Relaxed structures: SnGe9

One point defect at a time was put into SnGe9: Ge vacancy (site 5 of 5); O interstitial. The perfect cell has 30 atoms. Its lattice was held, and the atoms relaxed.

SnGe9 (Imm2), relaxed in r2SCAN:
{"group": "Imm2", "cell": {"a": 4.078, "b": 20.396, "c": 5.765}, "sites": [["Ge", "2b", 0, 0.5, 0.029], ["Ge", "4d", 0, 0.1065, 0.9929], ["Ge", "4d", 0, 0.2029, 0.2483], ["Ge", "4d", 0, 0.3002, 0.9932], ["Ge", "4d", 0, 0.3969, 0.2505], ["Sn", "2a", 0, 0, 0.251]]}

A neutral Ge vacancy (site 5 of 5) in SnGe9 (Imm2), 30-atom cell, relaxed in r2SCAN:
29
Lattice="-4.0776 0 -5.765 -8.1551 0 5.765 2.0388 10.1979 2.8825" pbc="T T T"
Ge -6.118 2.181 -2.836
Ge -2.032 2.189 -2.835
Ge -8.146 2.081 -1.411
Ge -4.086 2.108 -1.424
Ge -4.054 6.057 -1.429
Sn -4.085 10.193 -1.426
Ge -8.123 4.135 0.044
Ge -4.107 4.105 0.079
Ge -4.105 7.997 0.068
Ge -10.182 4.145 1.434
Ge -2.037 4.164 1.443
Ge -2.042 8.07 1.43
Sn -6.126 0.037 1.464
Ge -6.136 7.799 1.513
Ge -6.107 4.452 1.575
Ge -6.112 10.071 2.674
Ge -2.047 10.188 2.715
Ge -6.109 2.3 2.918
Ge -10.154 6.12 2.914
Ge -2.067 6.118 2.952
Ge -4.246 6.04 4.189
Ge -8.059 6.055 4.244
Ge -8.145 2.108 4.333
Sn -8.134 10.197 4.328
Ge -8.14 4.104 5.781
Ge -8.142 7.996 5.772
Ge -4.083 7.964 5.765
Ge -6.112 8.087 7.18
Ge -6.106 10.182 8.479

A neutral Ge vacancy (site 5 of 5) in SnGe9 (Imm2), 30-atom cell, relaxed in PBEsol (doubtful: it relaxed to a cell whose proportions differ from the given one's by over 8%):
29
Lattice="-4.0751 0 -5.7637 -8.1502 0 5.7637 2.0375 10.1932 2.8818" pbc="T T T"
Ge -6.12 2.194 -2.841
Ge -2.034 2.198 -2.825
Ge -8.143 2.077 -1.399
Ge -4.092 2.113 -1.415
Ge -4.045 6.05 -1.435
Sn -4.092 10.184 -1.417
Ge -8.109 4.15 0.048
Ge -4.132 4.113 0.1
Ge -4.127 7.983 0.082
Ge -10.177 4.154 1.428
Ge -2.035 4.181 1.429
Ge -2.038 8.047 1.416
Sn -6.127 0.038 1.48
Ge -6.114 4.575 1.634
Ge -6.143 7.678 1.563
Ge -6.113 10.026 2.66
Ge -2.054 10.17 2.705
Ge -6.107 2.337 2.908
Ge -10.111 6.118 2.936
Ge -2.089 6.115 2.971
Ge -7.892 6.049 4.134
Ge -4.341 6.03 4.139
Ge -8.134 2.116 4.343
Sn -8.119 10.186 4.346
Ge -8.135 7.949 5.748
Ge -8.134 4.145 5.759
Ge -4.075 7.939 5.763
Ge -6.11 8.076 7.175
Ge -6.1 10.174 8.485

A neutral O interstitial in SnGe9 (Imm2), 30-atom cell, relaxed in r2SCAN:
31
Lattice="-4.0776 0 -5.765 -8.1551 0 5.765 2.0388 10.1979 2.8825" pbc="T T T"
Ge -6.149 2.171 -2.858
Ge -2.184 2.128 -2.808
Ge -4.167 2.098 -1.456
Ge -4.004 6.109 -1.51
Sn -4.04 10.185 -1.455
Ge -8.108 2.087 -1.411
Ge -3.965 4.141 -0.079
Ge -4.049 8.02 0.034
Ge -8.084 4.053 0.068
Ge 0.009 4.084 0.145
Ge -5.938 4.213 1.315
Ge -1.983 8.072 1.387
Ge -10.134 4.09 1.489
Ge -2.035 4.177 1.485
Ge -6.072 8.074 1.464
Ge -5.762 2.194 2.642
Ge -6.058 10.183 2.736
Ge -1.964 10.165 2.65
Ge -10.113 6.114 2.89
Ge -6.049 6.08 2.923
Ge -2.023 6.15 2.934
O -7.405 2.561 3.206
Ge -8.096 5.987 4.324
Sn -3.964 10.113 4.263
Sn -8.093 10.173 4.345
Ge -4.038 6.04 4.364
Ge -8.489 2.09 4.531
Ge -8.092 7.966 5.775
Ge -4.018 8.006 5.819
Ge -6.062 8.074 7.179
Ge -6.05 10.139 8.504

A neutral O interstitial in SnGe9 (Imm2), 30-atom cell, relaxed in PBEsol (doubtful: it relaxed to a cell whose proportions differ from the given one's by over 8%):
31
Lattice="-4.0751 0 -5.7637 -8.1502 0 5.7637 2.0375 10.1932 2.8818" pbc="T T T"
Ge -6.172 2.172 -2.861
Ge -2.2 2.13 -2.802
Ge -4.189 2.1 -1.453
Ge -4.001 6.11 -1.517
Sn -4.03 10.185 -1.455
Ge -8.124 2.088 -1.395
Ge -3.957 4.141 -0.084
Ge -4.05 8.017 0.032
Ge -8.074 4.052 0.082
Ge 0.025 4.079 0.147
Ge -5.928 4.221 1.319
Ge -1.981 8.066 1.38
Ge -10.119 4.09 1.497
Ge -2.03 4.175 1.478
Ge -6.065 8.074 1.472
Ge -5.767 2.193 2.64
Ge -1.95 10.161 2.639
Ge -6.046 10.178 2.748
Ge -10.101 6.116 2.892
Ge -6.04 6.082 2.929
Ge -2.024 6.148 2.932
O -7.453 2.536 3.136
Ge -8.085 5.979 4.323
Sn -3.941 10.103 4.264
Ge -4.032 6.032 4.369
Sn -8.078 10.168 4.36
Ge -8.49 2.088 4.528
Ge -8.083 7.955 5.776
Ge -4.01 8 5.822
Ge -6.054 8.073 7.18
Ge -6.031 10.137 8.505
